Relaxed structures: HgZn3Te4

In HgZn3Te4, every Zn atom was replaced by Be, Mg or Cd. Each began in the structure of HgZn3Te4, and the atoms and the lattice relaxed within its symmetry.

HgZn3Te4 (Amm2), relaxed in HSE06 (our DFT code):
{"group": "Amm2", "cell": {"a": 4.422, "b": 8.843, "c": 12.494}, "sites": [["Hg", "2b", 0.5, 0, 0.2482], ["Te", "2a", 0, 0, 0.3851], ["Te", "2a", 0, 0, 0.8752], ["Te", "4e", 0.5, 0.2403, 0.6202], ["Zn", "2b", 0.5, 0, 0.7509], ["Zn", "4d", 0, 0.2483, 0.0001]]}

HgZn3Te4 (Amm2), relaxed in LDA+SOC (our DFT code):
{"group": "Amm2", "cell": {"a": 4.32, "b": 8.636, "c": 12.183}, "sites": [["Hg", "2b", 0.5, 0, 0.2481], ["Te", "2a", 0, 0, 0.386], ["Te", "2a", 0, 0, 0.875], ["Te", "4e", 0.5, 0.2397, 0.6199], ["Zn", "2b", 0.5, 0, 0.7509], ["Zn", "4d", 0, 0.2475, 0.0001]]}

HgZn3Te4 (Amm2), relaxed in LDA (CP2K):
{"group": "Amm2", "cell": {"a": 4.342, "b": 8.686, "c": 12.261}, "sites": [["Hg", "2b", 0.5, 0, 0.2481], ["Te", "2a", 0, 0, 0.3867], ["Te", "2a", 0, 0, 0.8749], ["Te", "4e", 0.5, 0.2391, 0.6196], ["Zn", "2b", 0.5, 0, 0.7509], ["Zn", "4d", 0, 0.2473, 0.0001]]}

HgBe3Te4 (Amm2), relaxed in HSE06 (our DFT code):
{"group": "Amm2", "cell": {"a": 4.132, "b": 8.329, "c": 11.82}, "sites": [["Be", "2b", 0.5, 0, 0.7501], ["Be", "4d", 0, 0.249, 0.5006], ["Hg", "2b", 0.5, 0, 0.2451], ["Te", "2a", 0, 0, 0.3971], ["Te", "2a", 0, 0, 0.8754], ["Te", "4e", 0.5, 0.2296, 0.6155]]}

HgBe3Te4 (Amm2), relaxed in PBEsol (VASP):
{"group": "Amm2", "cell": {"a": 4.117, "b": 8.294, "c": 11.75}, "sites": [["Be", "2b", 0.5, 0, 0.7504], ["Be", "4d", 0, 0.2496, 0.0005], ["Hg", "2b", 0.5, 0, 0.2451], ["Te", "2a", 0, 0, 0.3977], ["Te", "2a", 0, 0, 0.8753], ["Te", "4e", 0.5, 0.2291, 0.6152]]}

HgBe3Te4 (Amm2), relaxed in r2SCAN (our DFT code):
{"group": "Amm2", "cell": {"a": 4.146, "b": 8.362, "c": 11.864}, "sites": [["Be", "2b", 0.5, 0, 0.7504], ["Be", "4d", 0, 0.2487, 0.5006], ["Hg", "2b", 0.5, 0, 0.2447], ["Te", "2a", 0, 0, 0.3968], ["Te", "2a", 0, 0, 0.8756], ["Te", "4e", 0.5, 0.2296, 0.6156]]}

HgBe3Te4 (Amm2), relaxed in LDA+SOC (our DFT code):
{"group": "Amm2", "cell": {"a": 4.073, "b": 8.199, "c": 11.61}, "sites": [["Be", "2b", 0.5, 0, 0.7504], ["Be", "4d", 0, 0.2493, 0.0005], ["Hg", "2b", 0.5, 0, 0.2454], ["Te", "2a", 0, 0, 0.3973], ["Te", "2a", 0, 0, 0.8752], ["Te", "4e", 0.5, 0.2297, 0.6153]]}

HgMg3Te4 (Amm2), relaxed in HSE06 (our DFT code):
{"group": "Amm2", "cell": {"a": 4.603, "b": 9.176, "c": 12.933}, "sites": [["Hg", "2b", 0.5, 0, 0.2501], ["Mg", "2b", 0.5, 0, 0.7506], ["Mg", "4d", 0, 0.2475, 0.0002], ["Te", "2a", 0, 0, 0.3787], ["Te", "2a", 0, 0, 0.8742], ["Te", "4e", 0.5, 0.2468, 0.6231]]}

HgMg3Te4 (Amm2), relaxed in PBEsol (VASP):
{"group": "Amm2", "cell": {"a": 4.587, "b": 9.137, "c": 12.858}, "sites": [["Hg", "2b", 0.5, 0, 0.2506], ["Mg", "2b", 0.5, 0, 0.7503], ["Mg", "4d", 0, 0.247, 0.0002], ["Te", "2a", 0, 0, 0.3785], ["Te", "2a", 0, 0, 0.8737], ["Te", "4e", 0.5, 0.2475, 0.6232]]}

HgMg3Te4 (Amm2), relaxed in LDA+SOC (our DFT code):
{"group": "Amm2", "cell": {"a": 4.533, "b": 9.025, "c": 12.696}, "sites": [["Hg", "2b", 0.5, 0, 0.2508], ["Mg", "2b", 0.5, 0, 0.7502], ["Mg", "4d", 0, 0.2469, 0.0002], ["Te", "2a", 0, 0, 0.3779], ["Te", "2a", 0, 0, 0.8735], ["Te", "4e", 0.5, 0.2482, 0.6236]]}

HgCd3Te4 (Amm2), relaxed in LDA+SOC (our DFT code):
{"group": "Amm2", "cell": {"a": 4.546, "b": 9.08, "c": 12.786}, "sites": [["Cd", "2b", 0.5, 0, 0.75], ["Cd", "4d", 0, 0.2496, 0], ["Hg", "2b", 0.5, 0, 0.2501], ["Te", "2a", 0, 0, 0.3754], ["Te", "2a", 0, 0, 0.8749], ["Te", "4e", 0.5, 0.2498, 0.6248]]}

HgCd3Te4 (Amm2), relaxed in LDA (CP2K):
{"group": "Amm2", "cell": {"a": 4.574, "b": 9.137, "c": 12.881}, "sites": [["Cd", "2b", 0.5, 0, 0.75], ["Cd", "4d", 0, 0.2494, 0], ["Hg", "2b", 0.5, 0, 0.2501], ["Te", "2a", 0, 0, 0.3757], ["Te", "2a", 0, 0, 0.8748], ["Te", "4e", 0.5, 0.2495, 0.6247]]}

HgCd3Te4 (Amm2), held on the lattice of HgZn3Te4, relaxed in HSE06 (our DFT code):
{"group": "Amm2", "cell": {"a": 4.422, "b": 8.843, "c": 12.496}, "sites": [["Cd", "2b", 0.5, 0, 0.7317], ["Cd", "4d", 0, 0.2313, 0.9995], ["Hg", "2b", 0.5, 0, 0.268], ["Te", "2a", 0, 0, 0.3926], ["Te", "2a", 0, 0, 0.8586], ["Te", "4e", 0.5, 0.2344, 0.125]]}

HgCd3Te4 (Amm2), held on the lattice of HgZn3Te4, relaxed in PBEsol (VASP):
{"group": "Amm2", "cell": {"a": 4.375, "b": 8.748, "c": 12.345}, "sites": [["Cd", "2b", 0.5, 0, 0.7046], ["Cd", "4d", 0, 0.2068, 0.9974], ["Hg", "2b", 0.5, 0, 0.2911], ["Te", "2a", 0, 0, 0.4185], ["Te", "2a", 0, 0, 0.8372], ["Te", "4e", 0.5, 0.214, 0.1269]]}

HgCd3Te4 (Amm2), held on the lattice of HgZn3Te4, relaxed in r2SCAN (our DFT code):
{"group": "Amm2", "cell": {"a": 4.403, "b": 8.814, "c": 12.455}, "sites": [["Cd", "2b", 0.5, 0, 0.7135], ["Cd", "4d", 0, 0.2146, 0.9982], ["Hg", "2b", 0.5, 0, 0.2838], ["Te", "2a", 0, 0, 0.4096], ["Te", "2a", 0, 0, 0.8444], ["Te", "4e", 0.5, 0.2205, 0.1261]]}

HgCd3Te4 (Amm2), held on the lattice of HgZn3Te4, relaxed in LDA+SOC (our DFT code):
{"group": "Amm2", "cell": {"a": 4.32, "b": 8.636, "c": 12.183}, "sites": [["Cd", "2b", 0.5, 0, 0.7034], ["Cd", "4d", 0, 0.2057, 0.9973], ["Hg", "2b", 0.5, 0, 0.2919], ["Te", "2a", 0, 0, 0.4195], ["Te", "2a", 0, 0, 0.8361], ["Te", "4e", 0.5, 0.213, 0.1272]]}
